Crystal record: Cr2MoIr6Zn3 (Cmmm)

This crystal was built from MoRh2Zn (P4/mmm) by replacing Rh by Ir, then replacing 66.7% of the Mo by Cr in an ordered pattern.

Method
The DFT code relaxed the cell in r2SCAN, with the DFT code's soft PAW datasets, plane waves to 500 eV, Gaussian smearing of 0.1 eV. A copy was also relaxed with the hybrid HSE06 and PBEsol.

Computing times, on virtual CPUs of a shared AMD EPYC server
Method | k-points | One run
r2SCAN | 8×8×4 | 1.8 min on 1 CPU
PBEsol | 8×8×4 | 71 s on 1 CPU
HSE06 | 8×8×4 | 1.8 min on 8 CPUs
One run is the wall time to compute the 12-atom cell from scratch, at fixed geometry with those k-points, plus any analysis of its bands, orbitals and charges, which differs between methods.

The properties listed below are for a state with no moment on Cr. HSE06 tends to make a metal's bands too wide and its moments too large, so a GGA is often nearer to measurement. The density of states is a broadened average over interpolated bands, and can be 20% or more from the value at the Fermi level itself.

Structure
data_Cr2MoIr6Zn3
_symmetry_space_group_name_H-M 'Cmmm'
_symmetry_Int_Tables_number 65
_cell_length_a 3.904
_cell_length_b 11.754
_cell_length_c 7.13
_cell_angle_alpha 90
_cell_angle_beta 90
_cell_angle_gamma 90
loop_
_atom_site_label
_atom_site_fract_x
_atom_site_fract_y
_atom_site_fract_z
Zn1 0 0.1651 0.5
Zn2 0 0.5 0.5
Cr1 0 0.1767 0
Mo1 0 0.5 0
Ir1 0 0.3311 0.2426
Ir2 0 0 0.2448

Stability
At 0 K, r2SCAN finds no imaginary vibration at the zone centre. Its r2SCAN energy of mixing from MoIr2Zn and CrIr2Zn in the P4/mmm structure is +5 meV/atom.

Properties
Formation energy (eV/atom): r2SCAN gives −0.220, HSE06 gives −0.090, PBEsol gives −0.237
Volume per atom (Å³): r2SCAN gives 13.63, HSE06 gives 13.55, PBEsol gives 13.47
Bulk modulus (GPa): PBEsol gives 266
Density of states within 0.4 eV of E_F (states/eV per atom): r2SCAN gives 0.58, HSE06 gives 0.39, PBEsol gives 0.63
Shear modulus (GPa): PBEsol gives 131
Debye temperature from elasticity (K): PBEsol gives 401

It has no band gap in r2SCAN, and the states at the Fermi level are mainly Ir d and Cr d. It has none in HSE06 either.